Relaxed structures: In8TeSeS6

The amount of Sn in In8TeSeS6 was varied, by putting it in place of one In atom (site 2 of 6) in cells of 32 and 16 atoms. In each cell the atoms and the lattice relaxed.

Sn substituting for In (site 2 of 6) in In8TeSeS6 (Cm), 6.25% Sn, relaxed in PBE:
32
Lattice="-0.0027 0.0007 8.1855 -3.9226 8.6914 0.0026 -10.0361 -4.6081 -4.09" pbc="T T T"
Sn -7.219 -0.956 -2.101
S -11.503 2.775 -2.058
S -9.739 -1.661 -2.024
In -8.979 3.31 -1.948
Te -6.529 -2.869 -0.005
In -10.623 -0.294 0.018
In -1.414 -0.051 0.009
Se -8.578 1.464 -0.008
S -5.321 2.545 -0.008
In -12.604 3.954 -0.003
In -3.481 4.291 -0.003
S -7.237 6.936 -0.006
In -9.005 3.315 1.943
S -9.577 -1.571 2.026
In -4.972 0.996 2.046
S -2.425 1.214 2.047
In -6.915 5.329 2.039
S -4.369 5.613 2.041
In -7.064 -0.974 2.139
S -11.536 2.791 2.079
Se -6.651 -2.77 4.145
In -10.692 -0.388 4.073
In -1.472 -0.083 4.081
Te -8.487 1.425 4.099
S -5.276 2.573 4.098
In -12.529 4.063 4.117
In -3.433 4.322 4.091
S -7.289 6.903 4.094
In -4.825 0.939 6.135
S -2.283 1.269 6.134
In -6.949 5.34 6.142
S -4.406 5.593 6.139

Sn substituting for In (site 2 of 6) in In8TeSeS6 (Cm), 12.5% Sn, relaxed in PBE:
16
Lattice="1.9371 -4.2408 -4.0939 1.9318 -4.2428 4.0922 -10.1928 -4.6247 -4.0861" pbc="T T T"
In -6.934 -8.994 -4.117
Te -4.706 -7.173 -4.077
S -1.436 -5.977 -4.098
In -8.797 -4.651 -4.057
In 0.484 -4.301 -4.094
Sn -3.452 -9.511 -2.121
In -0.941 -7.66 -2.059
S 1.599 -7.188 -2.058
S -7.705 -5.909 -2.061
In -3.069 -3.306 -2.052
S -0.524 -3.03 -2.052
S -5.968 -10.245 -2.017
In -5.198 -5.24 -1.938
Se -4.816 -7.104 0.031
S -1.489 -6.007 -0.012
In 0.427 -4.329 -0.014
